Crystal record: CsCoV2O7 (P2/c)

The starting structure is that of CsCrV2O7 (P2/c), with Cr replaced by Co.

VASP relaxed the atoms and the lattice in PBE+U, with PBE PAW potentials (O, V_pv, Co, Cs_sv), a 520 eV cutoff, Gaussian smearing of 0.05 eV, U = 3.25 eV on V d, U = 3.32 eV on Co d and 3×5×4 k-points along the computed cell's own vectors. r2SCAN was run once at that geometry, with no U, from the same starting spins. The spins are collinear and spin–orbit coupling is left out, so no moment has an orbital part. An atom's moment is the part within a sphere round it, so the atoms' moments needn't add up to the cell's.

Computing times, on virtual CPUs of a shared Intel Xeon server
Method | k-points | Work | Runs | Total CPU time
PBE+U (VASP) | 3×5×4 | 1 cell of 22 atoms, relaxed | 15 | 11 h
r2SCAN (VASP) | 3×5×4 | 1 cell of 22 atoms, fixed geometry | 1 | 87 min
A total includes any relaxation, mostly from another method's geometry, and further runs for band edges, spin states, other properties or references, whose cells and meshes can differ.

The PBE+U formation energy is against the pure elements, each relaxed by the same method but with no U on V or Co. It includes the fitted corrections of Wang et al. (2021) that the Materials Project uses: −0.687 eV for each O, −1.700 eV for each V and −1.638 eV for each Co. In a test on known compounds, such values lay typically 0.05 eV per atom from measured enthalpies, and over 0.18 in one case of ten. It doesn't show whether the crystal is stable against other compounds.

Net spin moment of the 22-atom cell: PBE+U gives 0.00 μB, r2SCAN gives 0.01 μB
Formation energy: PBE+U gives −2.111 eV/atom
Volume: PBE+U gives 13.57 Å³ per atom

In PBE+U the state given has no atom with a moment of 0.1 μB or more, and a gap at the computed k-points. Its spins started with sizes of 3 μB on V and 0.6 μB on Co. The crystal was first relaxed from a start with parallel spins, and two other patterns of signs were then tried at that geometry. Both ended with much the same moments as the first. An order that wasn't tried may lie lower. The same was done from high starting moments on Co, which ended 12 meV per atom higher, with up to 3.1 μB on Co. The relaxation kept the symmetry of the atoms and their starting spins. Any distortions of under 0.02 Å were then averaged out.

The crystal is monoclinic (P2/c). Its 22-atom cell in JSON:
{"lattice_angstrom": [[9.1605, 0.0, -0.0545], [0.0, 4.8084, 0.0], [-1.2269, 0.0, 6.7871]], "species": ["O", "O", "O", "O", "O", "O", "O", "O", "O", "O", "O", "O", "O", "O", "V", "V", "V", "V", "Co", "Co", "Cs", "Cs"], "fractional": [[0.325, 0.1095, 0.8789], [0.675, 0.1095, 0.6211], [0.675, 0.8905, 0.1211], [0.325, 0.8905, 0.3789], [0.0992, 0.835, 0.6093], [0.9008, 0.835, 0.8907], [0.9008, 0.165, 0.3907], [0.0992, 0.165, 0.1093], [0.817, 0.3322, 0.0167], [0.183, 0.3322, 0.4833], [0.183, 0.6678, 0.9833], [0.817, 0.6678, 0.5167], [0.0, 0.2964, 0.75], [0.0, 0.7036, 0.25], [0.155, 0.9931, 0.8744], [0.845, 0.9931, 0.6256], [0.845, 0.0069, 0.1256], [0.155, 0.0069, 0.3744], [0.0, 0.5, 0.0], [0.0, 0.5, 0.5], [0.5, 0.6161, 0.75], [0.5, 0.3839, 0.25]]}

Spin moments in μB, in the same order of atoms:
PBE+U: 0.00 0.00 0.00 0.00 0.00 0.00 0.00 0.00 0.00 0.00 0.00 0.00 0.00 0.00 0.00 0.00 0.00 0.00 0.00 0.00 0.00 0.00
r2SCAN: 0.00 0.00 0.00 0.00 0.00 0.00 0.00 0.00 0.00 0.00 0.00 0.00 0.00 0.00 0.00 0.00 0.00 0.00 0.00 0.00 0.00 0.00